Relaxed structures: Ge2O3

In a sheet of Ge2O3, one O atom in 18 was replaced by S or Se. All runs used one cell of 30 atoms, in which the atoms and the in-plane lattice relaxed.

A sheet of Ge2O3, relaxed in r2SCAN (VASP):
30
Lattice="0 8.4111 0 -7.2843 -4.2056 0 0 0 17.1045" pbc="T T F"
Ge -4.856 0 6.507
Ge 0 0 6.507
Ge -2.428 4.206 6.507
O -5.707 -1.474 7.513
O -3.154 0 7.513
O -5.707 1.474 7.513
O -0.851 1.474 7.513
O -3.279 2.732 7.513
O -5.582 4.206 7.513
O -0.726 4.206 7.513
O -3.279 5.68 7.513
O -0.851 6.937 7.513
Ge -4.856 -2.804 8.552
Ge -2.428 -1.402 8.552
Ge -2.428 1.402 8.552
Ge -4.856 2.804 8.552
Ge 0 2.804 8.552
Ge 0 5.607 8.552
O -6.433 -2.732 9.592
O -4.005 -1.474 9.592
O -6.558 0 9.592
O -1.702 0 9.592
O -4.005 1.474 9.592
O -6.433 2.732 9.592
O -1.577 2.732 9.592
O -4.13 4.206 9.592
O -1.577 5.68 9.592
Ge -4.856 0 10.597
Ge 0 0 10.597
Ge -2.428 4.206 10.597

A sheet of Ge2O3, relaxed in PBEsol (GPAW):
30
Lattice="0 8.4677 0 -7.3333 -4.2339 0 0 0 17.1045" pbc="T T F"
Ge -4.889 0 6.514
Ge 0 0 6.514
Ge -2.444 4.234 6.514
O -5.751 -1.493 7.5
O -3.165 0 7.5
O -5.751 1.493 7.5
O -0.862 1.493 7.5
O -3.306 2.741 7.5
O -5.609 4.234 7.5
O -0.72 4.234 7.5
O -3.306 5.727 7.5
O -0.862 6.975 7.5
Ge -4.889 -2.823 8.552
Ge -2.444 -1.411 8.552
Ge -2.444 1.411 8.552
Ge -4.889 2.823 8.552
Ge 0 2.823 8.552
Ge 0 5.645 8.552
O -6.471 -2.741 9.605
O -4.027 -1.493 9.605
O -6.613 0 9.605
O -1.724 0 9.605
O -4.027 1.493 9.605
O -6.471 2.741 9.605
O -1.582 2.741 9.605
O -4.169 4.234 9.605
O -1.582 5.727 9.605
Ge -4.889 0 10.59
Ge 0 0 10.59
Ge -2.444 4.234 10.59

S substituting for O in a sheet of Ge2O3, 1 in 18, relaxed in r2SCAN (VASP):
30
Lattice="0 8.4876 0 -7.3719 -4.2438 0 0 0 17.1045" pbc="T T F"
Ge -4.912 0 6.488
Ge -7.355 4.244 6.512
Ge -2.518 4.244 6.523
O -5.786 -1.498 7.473
O -3.182 0 7.453
O -5.786 1.498 7.473
O -0.894 1.491 7.453
O -0.762 4.244 7.453
O -0.894 6.997 7.453
O -3.34 2.781 7.568
O -5.625 4.244 7.56
O -3.34 5.706 7.568
Ge -2.47 -1.406 8.527
Ge -2.47 1.406 8.527
Ge -0.021 2.827 8.473
Ge -0.021 5.661 8.473
Ge -4.944 -2.791 8.582
Ge -4.944 2.791 8.582
O -6.573 -2.721 9.54
O -4.073 -1.396 9.533
O -6.683 0 9.519
O -1.726 0 9.539
O -4.073 1.396 9.533
O -6.573 2.721 9.54
O -1.562 2.731 9.552
O -1.562 5.757 9.552
S -4.249 4.244 10.259
Ge -4.956 0 10.555
Ge -0.014 0 10.552
Ge -1.901 4.244 10.748

S substituting for O in a sheet of Ge2O3, 1 in 18, relaxed in PBEsol (GPAW):
30
Lattice="0 8.5504 0 -7.4094 -4.2752 0 0 0 17.1045" pbc="T T F"
Ge -4.94 0 6.498
Ge -7.385 4.275 6.523
Ge -2.532 4.275 6.529
O -3.189 0 7.442
O -0.904 1.511 7.44
O -0.755 4.275 7.437
O -0.904 7.039 7.44
O -5.819 -1.517 7.464
O -5.819 1.517 7.464
O -3.363 2.79 7.552
O -5.646 4.275 7.551
O -3.363 5.76 7.552
Ge -2.482 -1.413 8.526
Ge -2.482 1.413 8.526
Ge -0.024 2.848 8.471
Ge -0.024 5.703 8.471
Ge -4.967 -2.811 8.584
Ge -4.967 2.811 8.584
O -4.088 -1.415 9.549
O -6.737 0 9.537
O -4.088 1.415 9.549
O -6.6 -2.729 9.556
O -1.737 0 9.551
O -6.6 2.729 9.556
O -1.571 2.741 9.561
O -1.571 5.809 9.561
S -4.28 4.275 10.26
Ge -7.407 4.275 10.546
Ge -4.987 0 10.552
Ge -1.909 4.275 10.739

Se substituting for O in a sheet of Ge2O3, 1 in 18, relaxed in r2SCAN (VASP):
30
Lattice="0 8.4944 0 -7.394 -4.2472 0 0 0 17.1045" pbc="T T F"
Ge -4.926 0 6.484
Ge -7.374 4.247 6.511
Ge -2.537 4.247 6.525
O -3.192 0 7.44
O -0.904 1.491 7.438
O -0.766 4.247 7.434
O -0.904 7.003 7.438
O -5.804 -1.505 7.464
O -5.804 1.505 7.464
O -3.355 2.792 7.581
O -5.636 4.247 7.57
O -3.355 5.702 7.581
Ge -2.48 -1.408 8.52
Ge -2.48 1.408 8.52
Ge -0.025 2.827 8.451
Ge -0.025 5.668 8.451
Ge -4.966 -2.789 8.59
Ge -4.966 2.789 8.59
O -6.606 -2.721 9.53
O -4.089 -1.383 9.519
O -6.706 0 9.496
O -1.737 0 9.525
O -4.089 1.383 9.519
O -6.606 2.721 9.53
O -1.558 2.732 9.54
O -1.558 5.762 9.54
Ge -4.98 0 10.543
Ge -0.029 0 10.545
Se -4.271 4.247 10.459
Ge -1.786 4.247 10.77

Se substituting for O in a sheet of Ge2O3, 1 in 18, relaxed in PBEsol (GPAW):
30
Lattice="0 8.5589 0 -7.4295 -4.2794 0 0 0 17.1045" pbc="T T F"
Ge -4.954 0 6.495
Ge -7.404 4.279 6.522
Ge -2.548 4.279 6.531
O -3.198 0 7.43
O -0.914 1.512 7.425
O -0.759 4.279 7.421
O -0.914 7.046 7.425
O -5.837 -1.522 7.457
O -5.837 1.522 7.457
O -3.376 2.8 7.562
O -5.658 4.279 7.556
O -3.376 5.759 7.562
Ge -2.492 -1.415 8.519
Ge -2.492 1.415 8.519
Ge -0.029 2.849 8.453
Ge -0.029 5.71 8.453
Ge -4.988 -2.81 8.589
Ge -4.988 2.81 8.589
O -6.632 -2.73 9.544
O -4.103 -1.402 9.536
O -6.761 0 9.518
O -1.746 0 9.539
O -4.103 1.402 9.536
O -6.632 2.73 9.544
O -1.568 2.744 9.55
O -1.568 5.815 9.55
Se -4.301 4.279 10.446
Ge -5.008 0 10.541
Ge -0.008 0 10.539
Ge -1.793 4.279 10.761
